Relaxed structures: Ga6P2AsSb3

Biaxial strain was applied to Ga6P2AsSb3 in the (0001) plane. Positive strain is tensile. Indices refer to the conventional cell of the ordered crystal (P3m1). The atoms and the rest of the lattice relaxed, so that the only stress is the imposed one.

Ga6P2AsSb3 (P3m1), relaxed in LDA (GPAW):
{"group": "P3m1", "cell": {"a": 4.087, "c": 20.025}, "sites": [["As", "1a", 0, 0, 0.6296], ["Ga", "1a", 0, 0, 0.5083], ["Ga", "1a", 0, 0, 0.9983], ["Ga", "1b", "1/3", "2/3", 0.3294], ["Ga", "1b", "1/3", "2/3", 0.8473], ["Ga", "1c", "2/3", "1/3", 0.1497], ["Ga", "1c", "2/3", "1/3", 0.6682], ["P", "1a", 0, 0, 0.1164], ["P", "1b", "1/3", "2/3", 0.9646], ["Sb", "1b", "1/3", "2/3", 0.4592], ["Sb", "1c", "2/3", "1/3", 0.2807], ["Sb", "1c", "2/3", "1/3", 0.7984]]}

Ga6P2AsSb3 (P3m1), relaxed in HSE06 (VASP):
{"group": "P3m1", "cell": {"a": 4.125, "c": 20.238}, "sites": [["As", "1a", 0, 0, 0.629], ["Ga", "1a", 0, 0, 0.5077], ["Ga", "1a", 0, 0, 0.9983], ["Ga", "1b", "1/3", "2/3", 0.3297], ["Ga", "1b", "1/3", "2/3", 0.847], ["Ga", "1c", "2/3", "1/3", 0.151], ["Ga", "1c", "2/3", "1/3", 0.668], ["P", "1a", 0, 0, 0.1157], ["P", "1b", "1/3", "2/3", 0.9637], ["Sb", "1b", "1/3", "2/3", 0.4597], ["Sb", "1c", "2/3", "1/3", 0.2816], ["Sb", "1c", "2/3", "1/3", 0.7986]]}

Ga6P2AsSb3 (P3m1), -1% biaxial strain in the (0001) plane, relaxed in r2SCAN (VASP):
{"group": "P3m1", "cell": {"a": 4.086, "c": 20.326}, "sites": [["As", "1a", 0, 0, 0.6293], ["Ga", "1a", 0, 0, 0.5091], ["Ga", "1a", 0, 0, 0.9988], ["Ga", "1b", "1/3", "2/3", 0.3299], ["Ga", "1b", "1/3", "2/3", 0.8482], ["Ga", "1c", "2/3", "1/3", 0.1495], ["Ga", "1c", "2/3", "1/3", 0.6683], ["P", "1a", 0, 0, 0.1153], ["P", "1b", "1/3", "2/3", 0.9639], ["Sb", "1b", "1/3", "2/3", 0.4592], ["Sb", "1c", "2/3", "1/3", 0.2802], ["Sb", "1c", "2/3", "1/3", 0.7984]]}

Ga6P2AsSb3 (P3m1), -1% biaxial strain in the (0001) plane, relaxed in PBEsol (ABINIT):
{"group": "P3m1", "cell": {"a": 4.076, "c": 20.278}, "sites": [["As", "1a", 0, 0, 0.6296], ["Ga", "1a", 0, 0, 0.5093], ["Ga", "1a", 0, 0, 0.9985], ["Ga", "1b", "1/3", "2/3", 0.3297], ["Ga", "1b", "1/3", "2/3", 0.8488], ["Ga", "1c", "2/3", "1/3", 0.1489], ["Ga", "1c", "2/3", "1/3", 0.6686], ["P", "1a", 0, 0, 0.1154], ["P", "1b", "1/3", "2/3", 0.9645], ["Sb", "1b", "1/3", "2/3", 0.4588], ["Sb", "1c", "2/3", "1/3", 0.2796], ["Sb", "1c", "2/3", "1/3", 0.7985]]}

Ga6P2AsSb3 (P3m1), -1% biaxial strain in the (0001) plane, relaxed in LDA (GPAW):
{"group": "P3m1", "cell": {"a": 4.046, "c": 20.128}, "sites": [["As", "1a", 0, 0, 0.6294], ["Ga", "1a", 0, 0, 0.5088], ["Ga", "1a", 0, 0, 0.9985], ["Ga", "1b", "1/3", "2/3", 0.3298], ["Ga", "1b", "1/3", "2/3", 0.8478], ["Ga", "1c", "2/3", "1/3", 0.1499], ["Ga", "1c", "2/3", "1/3", 0.6685], ["P", "1a", 0, 0, 0.116], ["P", "1b", "1/3", "2/3", 0.9643], ["Sb", "1b", "1/3", "2/3", 0.4587], ["Sb", "1c", "2/3", "1/3", 0.2801], ["Sb", "1c", "2/3", "1/3", 0.798]]}

Ga6P2AsSb3 (P3m1), -1% biaxial strain in the (0001) plane, relaxed in MS-B86bl (VASP):
{"group": "P3m1", "cell": {"a": 4.112, "c": 20.412}, "sites": [["As", "1a", 0, 0, 0.6295], ["Ga", "1a", 0, 0, 0.509], ["Ga", "1a", 0, 0, 0.9991], ["Ga", "1b", "1/3", "2/3", 0.329], ["Ga", "1b", "1/3", "2/3", 0.8477], ["Ga", "1c", "2/3", "1/3", 0.1499], ["Ga", "1c", "2/3", "1/3", 0.6686], ["P", "1a", 0, 0, 0.116], ["P", "1b", "1/3", "2/3", 0.9638], ["Sb", "1b", "1/3", "2/3", 0.4586], ["Sb", "1c", "2/3", "1/3", 0.2803], ["Sb", "1c", "2/3", "1/3", 0.7984]]}

Ga6P2AsSb3 (P3m1), -1% biaxial strain in the (0001) plane, relaxed in HSE06 (VASP):
{"group": "P3m1", "cell": {"a": 4.084, "c": 20.335}, "sites": [["As", "1a", 0, 0, 0.6289], ["Ga", "1a", 0, 0, 0.5082], ["Ga", "1a", 0, 0, 0.9986], ["Ga", "1b", "1/3", "2/3", 0.3301], ["Ga", "1b", "1/3", "2/3", 0.8476], ["Ga", "1c", "2/3", "1/3", 0.151], ["Ga", "1c", "2/3", "1/3", 0.6682], ["P", "1a", 0, 0, 0.1154], ["P", "1b", "1/3", "2/3", 0.9637], ["Sb", "1b", "1/3", "2/3", 0.4593], ["Sb", "1c", "2/3", "1/3", 0.2809], ["Sb", "1c", "2/3", "1/3", 0.7982]]}

Ga6P2AsSb3 (P3m1), +1% biaxial strain in the (0001) plane, relaxed in r2SCAN (VASP):
{"group": "P3m1", "cell": {"a": 4.169, "c": 20.152}, "sites": [["As", "1a", 0, 0, 0.6298], ["Ga", "1a", 0, 0, 0.5084], ["Ga", "1a", 0, 0, 0.9982], ["Ga", "1b", "1/3", "2/3", 0.329], ["Ga", "1b", "1/3", "2/3", 0.8475], ["Ga", "1c", "2/3", "1/3", 0.149], ["Ga", "1c", "2/3", "1/3", 0.6678], ["P", "1a", 0, 0, 0.1158], ["P", "1b", "1/3", "2/3", 0.9643], ["Sb", "1b", "1/3", "2/3", 0.4599], ["Sb", "1c", "2/3", "1/3", 0.2811], ["Sb", "1c", "2/3", "1/3", 0.7992]]}

Ga6P2AsSb3 (P3m1), +1% biaxial strain in the (0001) plane, relaxed in PBEsol (ABINIT):
{"group": "P3m1", "cell": {"a": 4.158, "c": 20.087}, "sites": [["As", "1a", 0, 0, 0.63], ["Ga", "1a", 0, 0, 0.5083], ["Ga", "1a", 0, 0, 0.998], ["Ga", "1b", "1/3", "2/3", 0.3289], ["Ga", "1b", "1/3", "2/3", 0.8477], ["Ga", "1c", "2/3", "1/3", 0.1487], ["Ga", "1c", "2/3", "1/3", 0.6678], ["P", "1a", 0, 0, 0.1161], ["P", "1b", "1/3", "2/3", 0.9648], ["Sb", "1b", "1/3", "2/3", 0.4597], ["Sb", "1c", "2/3", "1/3", 0.2808], ["Sb", "1c", "2/3", "1/3", 0.7992]]}

Ga6P2AsSb3 (P3m1), +1% biaxial strain in the (0001) plane, relaxed in LDA (GPAW):
{"group": "P3m1", "cell": {"a": 4.128, "c": 19.926}, "sites": [["As", "1a", 0, 0, 0.6299], ["Ga", "1a", 0, 0, 0.5078], ["Ga", "1a", 0, 0, 0.9981], ["Ga", "1b", "1/3", "2/3", 0.329], ["Ga", "1b", "1/3", "2/3", 0.8468], ["Ga", "1c", "2/3", "1/3", 0.1496], ["Ga", "1c", "2/3", "1/3", 0.6678], ["P", "1a", 0, 0, 0.1167], ["P", "1b", "1/3", "2/3", 0.9648], ["Sb", "1b", "1/3", "2/3", 0.4596], ["Sb", "1c", "2/3", "1/3", 0.2812], ["Sb", "1c", "2/3", "1/3", 0.7988]]}

Ga6P2AsSb3 (P3m1), +1% biaxial strain in the (0001) plane, relaxed in HSE06 (VASP):
{"group": "P3m1", "cell": {"a": 4.167, "c": 20.138}, "sites": [["As", "1a", 0, 0, 0.6292], ["Ga", "1a", 0, 0, 0.5071], ["Ga", "1a", 0, 0, 0.998], ["Ga", "1b", "1/3", "2/3", 0.3293], ["Ga", "1b", "1/3", "2/3", 0.8465], ["Ga", "1c", "2/3", "1/3", 0.1511], ["Ga", "1c", "2/3", "1/3", 0.6678], ["P", "1a", 0, 0, 0.116], ["P", "1b", "1/3", "2/3", 0.9638], ["Sb", "1b", "1/3", "2/3", 0.4601], ["Sb", "1c", "2/3", "1/3", 0.2822], ["Sb", "1c", "2/3", "1/3", 0.7991]]}

Ga6P2AsSb3 (P3m1), +2% biaxial strain in the (0001) plane, relaxed in r2SCAN (VASP):
{"group": "P3m1", "cell": {"a": 4.21, "c": 20.067}, "sites": [["As", "1a", 0, 0, 0.63], ["Ga", "1a", 0, 0, 0.508], ["Ga", "1a", 0, 0, 0.9979], ["Ga", "1b", "1/3", "2/3", 0.3286], ["Ga", "1b", "1/3", "2/3", 0.8472], ["Ga", "1c", "2/3", "1/3", 0.1488], ["Ga", "1c", "2/3", "1/3", 0.6676], ["P", "1a", 0, 0, 0.1161], ["P", "1b", "1/3", "2/3", 0.9645], ["Sb", "1b", "1/3", "2/3", 0.4602], ["Sb", "1c", "2/3", "1/3", 0.2815], ["Sb", "1c", "2/3", "1/3", 0.7995]]}

Ga6P2AsSb3 (P3m1), +2% biaxial strain in the (0001) plane, relaxed in PBEsol (ABINIT):
{"group": "P3m1", "cell": {"a": 4.2, "c": 19.998}, "sites": [["As", "1a", 0, 0, 0.6301], ["Ga", "1a", 0, 0, 0.5078], ["Ga", "1a", 0, 0, 0.9978], ["Ga", "1b", "1/3", "2/3", 0.3286], ["Ga", "1b", "1/3", "2/3", 0.8473], ["Ga", "1c", "2/3", "1/3", 0.1486], ["Ga", "1c", "2/3", "1/3", 0.6675], ["P", "1a", 0, 0, 0.1164], ["P", "1b", "1/3", "2/3", 0.9649], ["Sb", "1b", "1/3", "2/3", 0.4601], ["Sb", "1c", "2/3", "1/3", 0.2814], ["Sb", "1c", "2/3", "1/3", 0.7995]]}

Ga6P2AsSb3 (P3m1), +2% biaxial strain in the (0001) plane, relaxed in LDA (GPAW):
{"group": "P3m1", "cell": {"a": 4.169, "c": 19.83}, "sites": [["As", "1a", 0, 0, 0.63], ["Ga", "1a", 0, 0, 0.5073], ["Ga", "1a", 0, 0, 0.9979], ["Ga", "1b", "1/3", "2/3", 0.3286], ["Ga", "1b", "1/3", "2/3", 0.8464], ["Ga", "1c", "2/3", "1/3", 0.1494], ["Ga", "1c", "2/3", "1/3", 0.6674], ["P", "1a", 0, 0, 0.1171], ["P", "1b", "1/3", "2/3", 0.965], ["Sb", "1b", "1/3", "2/3", 0.46], ["Sb", "1c", "2/3", "1/3", 0.2818], ["Sb", "1c", "2/3", "1/3", 0.7992]]}

Ga6P2AsSb3 (P3m1), +2% biaxial strain in the (0001) plane, relaxed in HSE06 (VASP):
{"group": "P3m1", "cell": {"a": 4.208, "c": 20.065}, "sites": [["As", "1a", 0, 0, 0.6294], ["Ga", "1a", 0, 0, 0.5066], ["Ga", "1a", 0, 0, 0.9978], ["Ga", "1b", "1/3", "2/3", 0.3289], ["Ga", "1b", "1/3", "2/3", 0.846], ["Ga", "1c", "2/3", "1/3", 0.1509], ["Ga", "1c", "2/3", "1/3", 0.6676], ["P", "1a", 0, 0, 0.1163], ["P", "1b", "1/3", "2/3", 0.9639], ["Sb", "1b", "1/3", "2/3", 0.4604], ["Sb", "1c", "2/3", "1/3", 0.2827], ["Sb", "1c", "2/3", "1/3", 0.7994]]}

Ga6P2AsSb3 (P3m1), +2% biaxial strain in the (0001) plane, other dimensions held, relaxed in r2SCAN (VASP):
{"group": "P3m1", "cell": {"a": 4.21, "c": 20.239}, "sites": [["As", "1a", 0, 0, 0.6297], ["Ga", "1a", 0, 0, 0.5082], ["Ga", "1a", 0, 0, 0.9981], ["Ga", "1b", "1/3", "2/3", 0.3289], ["Ga", "1b", "1/3", "2/3", 0.8474], ["Ga", "1c", "2/3", "1/3", 0.149], ["Ga", "1c", "2/3", "1/3", 0.6678], ["P", "1a", 0, 0, 0.1158], ["P", "1b", "1/3", "2/3", 0.9642], ["Sb", "1b", "1/3", "2/3", 0.4601], ["Sb", "1c", "2/3", "1/3", 0.2814], ["Sb", "1c", "2/3", "1/3", 0.7994]]}

Ga6P2AsSb3 (P3m1), +2% biaxial strain in the (0001) plane, other dimensions held, relaxed in PBEsol (ABINIT):
{"group": "P3m1", "cell": {"a": 4.2, "c": 20.184}, "sites": [["As", "1a", 0, 0, 0.6299], ["Ga", "1a", 0, 0, 0.5081], ["Ga", "1a", 0, 0, 0.998], ["Ga", "1b", "1/3", "2/3", 0.3288], ["Ga", "1b", "1/3", "2/3", 0.8475], ["Ga", "1c", "2/3", "1/3", 0.1488], ["Ga", "1c", "2/3", "1/3", 0.6678], ["P", "1a", 0, 0, 0.1161], ["P", "1b", "1/3", "2/3", 0.9646], ["Sb", "1b", "1/3", "2/3", 0.4599], ["Sb", "1c", "2/3", "1/3", 0.2812], ["Sb", "1c", "2/3", "1/3", 0.7994]]}

Ga6P2AsSb3 (P3m1), +2% biaxial strain in the (0001) plane, other dimensions held, relaxed in LDA (GPAW):
{"group": "P3m1", "cell": {"a": 4.169, "c": 20.024}, "sites": [["As", "1a", 0, 0, 0.6298], ["Ga", "1a", 0, 0, 0.5075], ["Ga", "1a", 0, 0, 0.9981], ["Ga", "1b", "1/3", "2/3", 0.3289], ["Ga", "1b", "1/3", "2/3", 0.8466], ["Ga", "1c", "2/3", "1/3", 0.1497], ["Ga", "1c", "2/3", "1/3", 0.6677], ["P", "1a", 0, 0, 0.1167], ["P", "1b", "1/3", "2/3", 0.9646], ["Sb", "1b", "1/3", "2/3", 0.4598], ["Sb", "1c", "2/3", "1/3", 0.2816], ["Sb", "1c", "2/3", "1/3", 0.799]]}

Ga6P2AsSb3 (P3m1), +2% biaxial strain in the (0001) plane, other dimensions held, relaxed in MS-B86bl (VASP):
{"group": "P3m1", "cell": {"a": 4.236, "c": 20.341}, "sites": [["As", "1a", 0, 0, 0.6298], ["Ga", "1a", 0, 0, 0.5074], ["Ga", "1a", 0, 0, 0.9983], ["Ga", "1b", "1/3", "2/3", 0.3276], ["Ga", "1b", "1/3", "2/3", 0.8468], ["Ga", "1c", "2/3", "1/3", 0.1504], ["Ga", "1c", "2/3", "1/3", 0.669], ["P", "1a", 0, 0, 0.1165], ["P", "1b", "1/3", "2/3", 0.9639], ["Sb", "1b", "1/3", "2/3", 0.459], ["Sb", "1c", "2/3", "1/3", 0.2816], ["Sb", "1c", "2/3", "1/3", 0.7997]]}
